Relaxed structures: SiBr4

Hydrostatic pressure was applied to SiBr4. The atoms and the lattice relaxed at each pressure.

SiBr4 (P21/c), at 0.5 GPa, relaxed in r2SCAN+D3(BJ) (VASP):
{"group": "P2_1/c", "cell": {"a": 9.866, "b": 6.569, "c": 9.957, "beta": 102.0}, "sites": [["Br", "4e", 0.0774, 0.5813, 0.6973], ["Br", "4e", 0.1919, 0.1096, 0.5808], ["Br", "4e", 0.3057, 0.5823, 0.4616], ["Br", "4e", 0.4307, 0.0724, 0.3095], ["Si", "4e", 0.2518, 0.0753, 0.1371]]}

SiBr4 (P21/c), at 0.5 GPa, relaxed in rev-vdW-DF2 (VASP):
{"group": "P2_1/c", "cell": {"a": 9.801, "b": 6.542, "c": 9.897, "beta": 101.84}, "sites": [["Br", "4e", 0.0747, 0.5829, 0.6971], ["Br", "4e", 0.1909, 0.1048, 0.5786], ["Br", "4e", 0.307, 0.5841, 0.4578], ["Br", "4e", 0.4335, 0.0734, 0.3107], ["Si", "4e", 0.252, 0.0759, 0.1359]]}

SiBr4 (P21/c), at 1 GPa, relaxed in r2SCAN+D3(BJ) (VASP):
{"group": "P2_1/c", "cell": {"a": 9.729, "b": 6.49, "c": 9.813, "beta": 101.86}, "sites": [["Br", "4e", 0.0751, 0.5825, 0.6967], ["Br", "4e", 0.191, 0.1055, 0.5787], ["Br", "4e", 0.307, 0.5835, 0.458], ["Br", "4e", 0.4327, 0.0731, 0.3104], ["Si", "4e", 0.2519, 0.0759, 0.1357]]}

SiBr4 (P21/c), at 1 GPa, relaxed in rev-vdW-DF2 (VASP):
{"group": "P2_1/c", "cell": {"a": 9.673, "b": 6.467, "c": 9.761, "beta": 101.71}, "sites": [["Br", "4e", 0.0725, 0.584, 0.6965], ["Br", "4e", 0.1902, 0.1009, 0.5764], ["Br", "4e", 0.3083, 0.5855, 0.4544], ["Br", "4e", 0.4353, 0.0743, 0.3116], ["Si", "4e", 0.2521, 0.0765, 0.1345]]}

SiBr4 (P21/c), at 1.5 GPa, relaxed in r2SCAN+D3(BJ) (VASP):
{"group": "P2_1/c", "cell": {"a": 9.622, "b": 6.428, "c": 9.701, "beta": 101.77}, "sites": [["Br", "4e", 0.0734, 0.5833, 0.6963], ["Br", "4e", 0.1903, 0.1022, 0.5769], ["Br", "4e", 0.308, 0.5844, 0.4553], ["Br", "4e", 0.4344, 0.074, 0.3112], ["Si", "4e", 0.252, 0.0766, 0.1347]]}

SiBr4 (P21/c), at 1.5 GPa, relaxed in rev-vdW-DF2 (VASP):
{"group": "P2_1/c", "cell": {"a": 9.571, "b": 6.407, "c": 9.655, "beta": 101.64}, "sites": [["Br", "4e", 0.0708, 0.5849, 0.6961], ["Br", "4e", 0.1895, 0.0976, 0.5749], ["Br", "4e", 0.3093, 0.5864, 0.4519], ["Br", "4e", 0.4369, 0.0751, 0.3126], ["Si", "4e", 0.2521, 0.0772, 0.1336]]}
